Relaxed structures: LaLuO3

Biaxial strain was applied to LaLuO3 in the (0001) plane. Positive strain is tensile. Indices refer to the conventional cell of the ordered crystal (P3m1). The atoms and the rest of the lattice relaxed, so that the only stress is the imposed one.

LaLuO3 (P3m1), -0.75% biaxial strain in the (0001) plane, relaxed in PBEsol (VASP):
{"group": "P3m1", "cell": {"a": 3.701, "c": 5.905}, "sites": [["La", "1a", 0, 0, 0.2254], ["Lu", "1b", "1/3", "2/3", 0.7342], ["O", "1a", 0, 0, 0.6714], ["O", "1b", "1/3", "2/3", 0.3741], ["O", "1c", "2/3", "1/3", 0.9948]]}

LaLuO3 (P3m1), +0.75% biaxial strain in the (0001) plane, relaxed in PBEsol (VASP):
{"group": "P3m1", "cell": {"a": 3.757, "c": 5.805}, "sites": [["La", "1a", 0, 0, 0.2245], ["Lu", "1b", "1/3", "2/3", 0.7341], ["O", "1a", 0, 0, 0.6742], ["O", "1b", "1/3", "2/3", 0.3711], ["O", "1c", "2/3", "1/3", 0.9961]]}

LaLuO3 (P3m1), +1.5% biaxial strain in the (0001) plane, relaxed in PBEsol (VASP):
{"group": "P3m1", "cell": {"a": 3.785, "c": 5.754}, "sites": [["La", "1a", 0, 0, 0.2241], ["Lu", "1b", "1/3", "2/3", 0.7343], ["O", "1a", 0, 0, 0.6755], ["O", "1b", "1/3", "2/3", 0.3695], ["O", "1c", "2/3", "1/3", 0.9967]]}

LaLuO3 (P3m1), +1.5% biaxial strain in the (0001) plane, other dimensions held, relaxed in PBEsol (VASP):
{"group": "P3m1", "cell": {"a": 3.785, "c": 5.855}, "sites": [["La", "1a", 0, 0, 0.2242], ["Lu", "1b", "1/3", "2/3", 0.7315], ["O", "1a", 0, 0, 0.6745], ["O", "1b", "1/3", "2/3", 0.3711], ["O", "1c", "2/3", "1/3", 0.9987]]}
